Relaxed structures: Ag3NbSe4

The Ag and Nb atoms of Ag3NbSe4 were arranged in different patterns on the sites that they share. All patterns used one cell of 16 atoms with 8 of these sites, and the atoms and the lattice relaxed.

Ag3NbSe4 (P-43m), relaxed in PBEsol (VASP):
{"group": "P-43m", "cell": {"a": 6.082}, "sites": [["Ag", "3d", 0, 0, 0.5], ["Nb", "1a", 0, 0, 0], ["Se", "4e", 0.2352, 0.2352, 0.2352]]}

Ag3NbSe4 (P-42m), relaxed in PBEsol (VASP):
{"group": "P-42m", "cell": {"a": 5.775, "c": 5.931}, "sites": [["Ag", "1a", 0, 0, 0], ["Ag", "2e", 0, 0.5, 0], ["Nb", "1c", 0, 0, 0.5], ["Se", "4n", 0.2557, 0.2557, 0.7107]]}
